LaNiGe (P4/nmm)

LaNiGe was built from LaRuGe (P4/nmm) by replacing Ru by Ni.

Structure relaxed by r2SCAN in a DFT program. Relaxed separately: the hybrid HSE06.

Computing times, on virtual CPUs of a shared AMD EPYC server
Method | k-points | One run
r2SCAN | 9×9×5 | 41 s on 1 CPU
r2SCAN+rVV10 | 9×9×5 | 27 s on 1 CPU
HSE06 | 7×7×4 | 50 s on 4 CPUs
PBEsol+DMFT (w2dynamics) | 8×8×6 | not given
One run is the wall time to compute the 6-atom cell from scratch, at fixed geometry with those k-points, plus any analysis of its bands, orbitals and charges, which differs between methods. DMFT's k-points and times are for primitive cells, which can have fewer atoms, and one run covers its bands and all the iterations of its loop.

The properties listed below are for a state with no moment on Ni. The plasma energy is the unscreened one, from the bands' slopes on the Fermi surface, which was sampled on a fine grid of its own, and not on the k-mesh. It is not the plasmon's energy, which is shifted by transitions between bands. Among metals that have been measured, Drude fits to optical data mostly come within 10% of such values for simple and noble metals. They are up to about 40% lower for transition metals and their compounds, and lower still for strongly correlated ones. The mean over directions is a root mean square. The product ρλ of resistivity and mean free path follows from the Fermi surface alone, which was sampled on a fine grid of its own, and not on the k-mesh. It assumes one mean free path λ for all electrons, and gives neither ρ nor λ by itself. The smaller it is, the less resistivity a thin film's or wire's surfaces add. As a guide to real films it is rough: among metals that have been measured, fits to resistivity against thickness match it for some, and are larger for most, at times tenfold. The mean over directions is a harmonic one, and can be far from the value in any one direction: here the values in the basal plane and along c differ by a factor of up to 1.6. HSE06 tends to make a metal's bands too wide and its moments too large, so a GGA is often nearer to measurement.

The crystal is tetragonal (P4/nmm). Its primitive cell in fractional coordinates:
a, b, c = 4.272, 4.272, 6.888 Å; α, β, γ = 90°, 90°, 90°
Ge 0.5 0 0.821
Ge 0 0.5 0.179
Ni 0 0 0
Ni 0.5 0.5 0
La 0.5 0 0.3035
La 0 0.5 0.6965

At 0 K, PBEsol in a DFT program finds an imaginary vibration in a supercell of 108 atoms, which may only come from too few k-points.

Formation energy (eV/atom): r2SCAN gives −0.716, HSE06 gives −0.742
Volume per atom (Å³): r2SCAN gives 20.95, HSE06 gives 20.97
Drude plasma energy (mean over directions), in eV: r2SCAN gives 2.95
Resistivity times mean free path, ρλ (mean over directions), in 10⁻¹⁶ Ω m²: r2SCAN gives 19.6

It has no band gap in r2SCAN, and the states at the Fermi level are mainly Ni d and La d. It has none in HSE06 either. Dynamical mean-field theory (PBEsol+DMFT in w2dynamics; U = 8.5 eV and J = 0.93 eV on Ni d; no 4f states) describes the paramagnet at 600 K. Such results depend on U and J. The paramagnet is a Fermi liquid. It has a mass enhancement of 1.2 and no large unscreened d moment.

A sample of this composition has been made, with a cell that fits I41md (Pöttgen et al., 2020).